Relaxed structures: La3AgAl3Ge2

One point defect at a time was put into La3AgAl3Ge2: Ag-on-Al antisite; Al interstitial; Ge interstitial. The perfect cell has 27 atoms. Its lattice was held, and the atoms relaxed.

La3AgAl3Ge2 (P31m), relaxed in r2SCAN:
{"group": "P31m", "cell": {"a": 7.364, "c": 4.479}, "sites": [["Ag", "1a", 0, 0, 0.0003], ["Al", "3c", 0, 0.2272, 0.5003], ["Ge", "2b", "1/3", "2/3", 0.4998], ["La", "3c", 0, 0.5858, 0.9998]]}

La3AgAl3Ge2 (P31m), relaxed in PBEsol:
{"group": "P31m", "cell": {"a": 7.266, "c": 4.436}, "sites": [["Ag", "1a", 0, 0, 0.0001], ["Al", "3c", 0, 0.2309, 0.5001], ["Ge", "2b", "1/3", "2/3", 0.4999], ["La", "3c", 0, 0.5845, 0.9999]]}

A neutral Ag-on-Al antisite in La3AgAl3Ge2 (P31m), 27-atom cell, relaxed in r2SCAN:
27
Lattice="7.3639 0 4.4792 -3.6819 6.3773 4.4792 -3.6819 -6.3773 4.4792" pbc="T T T"
Al -0.79 -1.411 2.235
Al 1.617 -0.022 2.235
Ag -0.88 1.523 2.236
La -2.171 -3.715 4.425
La 4.302 0.023 4.425
La 1.545 -2.676 4.473
Ag 0.041 -0.072 4.54
La -3.042 0.027 4.49
La 1.498 2.648 4.49
La -2.131 3.69 4.452
Ag -3.64 6.304 4.454
Ge -0.066 -4.186 6.72
Ge -3.637 -2.081 6.715
Ge 3.658 -2.036 6.72
Al -0.877 -1.483 6.731
Al 1.723 0.018 6.731
Al -0.831 1.439 6.699
Ge -3.672 2.137 6.72
Ge 3.621 2.11 6.715
Ge -0.014 4.249 6.72
Ag 0.017 -0.029 8.929
La 1.547 -2.68 8.999
La -3.055 0.021 8.995
La 1.51 2.656 8.995
Al -0.851 -1.469 11.19
Al 1.697 0.003 11.19
Al -0.802 1.389 11.228

A neutral Ag-on-Al antisite in La3AgAl3Ge2 (P31m), 27-atom cell, relaxed in PBEsol:
27
Lattice="7.2659 0 4.4362 -3.633 6.2925 4.4362 -3.633 -6.2925 4.4362" pbc="T T T"
Al -0.818 -1.393 2.213
Al 1.615 0.012 2.213
Ag -0.873 1.513 2.215
La -2.127 -3.657 4.397
La 1.527 -2.644 4.429
La -3.013 0.019 4.443
La 4.231 0.014 4.397
La 1.49 2.619 4.443
La -2.1 3.637 4.411
Ag -3.598 6.233 4.397
Ag 0.036 -0.063 4.497
Al -0.835 1.446 6.638
Ge -0.039 -4.152 6.656
Ge -3.596 -2.071 6.652
Ge 3.615 -2.042 6.656
Al -0.866 -1.475 6.667
Al 1.711 0.013 6.667
Ge -3.621 2.103 6.654
Ge 3.592 2.079 6.652
Ge -0.011 4.187 6.654
La 1.531 -2.652 8.907
La -3.027 0.012 8.9
Ag 0.012 -0.021 8.856
La 1.504 2.628 8.9
Al -0.853 -1.47 11.083
Al 1.7 0.004 11.083
Al -0.818 1.416 11.113

A neutral Al interstitial in La3AgAl3Ge2 (P31m), 27-atom cell, relaxed in r2SCAN:
28
Lattice="7.3639 0 4.4792 -3.6819 6.3773 4.4792 -3.6819 -6.3773 4.4792" pbc="T T T"
Al -0.517 -0.63 2.035
Al 2 -0.187 2.666
Al -1.392 1.771 2.666
La -1.875 -2.982 3.668
La 1.288 -2.7 4.382
La -3.212 -0.102 4.382
Ag -0.138 0.027 4.595
La 4.407 -0.007 4.604
La 1.381 2.659 4.579
La -2.44 3.946 4.604
Al -2.799 -4.581 5.977
Ge 3.221 -2.109 6.522
Ge -3.667 1.868 6.522
Ge -0.258 -4.255 6.666
Ge -3.787 -2.218 6.666
Al -1.026 -1.511 6.679
Al 1.515 -0.065 6.686
Al -1.044 1.412 6.686
Ge 3.485 2.175 6.751
Ge -0.089 4.239 6.751
La 1.395 -2.695 8.92
La -3.262 -0.007 8.92
Ag -0.179 -0.044 8.873
La 1.366 2.632 8.9
Al 1.659 0.011 11.01
Al -1.05 1.575 11.01
Al -0.933 -1.35 11.175
Ag 0.12 0.474 12.997

A neutral Al interstitial in La3AgAl3Ge2 (P31m), 27-atom cell, relaxed in PBEsol:
28
Lattice="7.2659 0 4.4362 -3.633 6.2925 4.4362 -3.633 -6.2925 4.4362" pbc="T T T"
Al -0.563 -0.712 1.986
Al 1.946 -0.207 2.633
Al -1.38 1.713 2.633
La -1.843 -2.93 3.669
La 1.271 -2.683 4.325
La -3.186 -0.11 4.325
Ag -0.138 0.024 4.543
La 4.328 0.003 4.542
La 1.373 2.641 4.514
La -2.388 3.881 4.542
Al -2.75 -4.501 5.928
Ge 3.176 -2.061 6.461
Ge -3.601 1.851 6.461
Ge -0.212 -4.192 6.609
Ge -3.751 -2.149 6.609
Al -1.029 -1.52 6.614
Al 1.527 0.002 6.617
Al -0.989 1.455 6.617
Ge 3.409 2.155 6.69
Ge -0.065 4.161 6.69
La 1.384 -2.669 8.846
La -3.23 -0.004 8.846
Ag -0.171 -0.034 8.775
La 1.363 2.623 8.865
Al 1.648 -0.005 10.902
Al -1.056 1.556 10.902
Al -0.94 -1.365 11.07
Ag 0.113 0.459 12.884

A neutral Ge interstitial in La3AgAl3Ge2 (P31m), 27-atom cell, relaxed in r2SCAN:
28
Lattice="7.3639 0 4.4792 -3.6819 6.3773 4.4792 -3.6819 -6.3773 4.4792" pbc="T T T"
Al -0.172 -0.146 1.718
Ge -1.364 -2.21 2.37
Al 2.185 -0.041 2.554
Al -1.259 1.948 2.554
La 1.199 -2.581 4.403
La -2.967 -0.177 4.403
La 1.428 2.625 4.476
La -2.414 -4.029 4.611
Ag 0.012 0.172 4.613
La 4.491 -0.108 4.658
La -2.471 3.911 4.658
Al 2.419 -4.589 6.572
Al -5.316 -0.124 6.572
Ge 3.326 -2.167 6.689
Ge -3.671 1.873 6.689
Ge -0.128 -4.257 6.752
Ge -3.755 -2.163 6.752
Al -0.942 -1.48 6.751
Al 1.593 -0.077 6.793
Al -0.995 1.417 6.793
Ge 3.502 2.034 6.803
Ge -0.121 4.126 6.803
Al 2.484 4.454 6.758
La 1.367 -2.666 8.989
La -3.124 -0.074 8.989
La 1.295 2.394 9.006
Ag -0.204 -0.202 9.178
Ag -0.081 0.011 12.304

A neutral Ge interstitial in La3AgAl3Ge2 (P31m), 27-atom cell, relaxed in PBEsol:
28
Lattice="7.2659 0 4.4362 -3.633 6.2925 4.4362 -3.633 -6.2925 4.4362" pbc="T T T"
Al -0.194 -0.187 1.827
Ge -1.373 -2.228 2.379
Al 2.163 -0.036 2.561
Al -1.243 1.93 2.561
La 1.203 -2.578 4.346
La -2.964 -0.172 4.346
La 1.431 2.629 4.436
La -2.351 -3.921 4.619
La 4.4 -0.114 4.644
Ag 0.013 0.172 4.568
La -2.428 3.829 4.644
Ge 3.292 -2.21 6.612
Al -0.952 -1.499 6.624
Ge -3.689 1.821 6.612
Al 2.563 4.589 6.618
Ge -0.075 -4.221 6.687
Ge -3.748 -2.1 6.687
Al 1.598 -0.074 6.694
Al -0.993 1.422 6.694
Ge 3.463 2.054 6.726
Ge -0.083 4.101 6.726
La 1.375 -2.679 8.876
Ag -0.188 -0.176 8.889
La -3.137 -0.074 8.876
La 1.311 2.42 8.857
Al 1.812 -0.126 10.897
Al -1.145 1.581 10.897
Ag -0.061 0.044 12.545
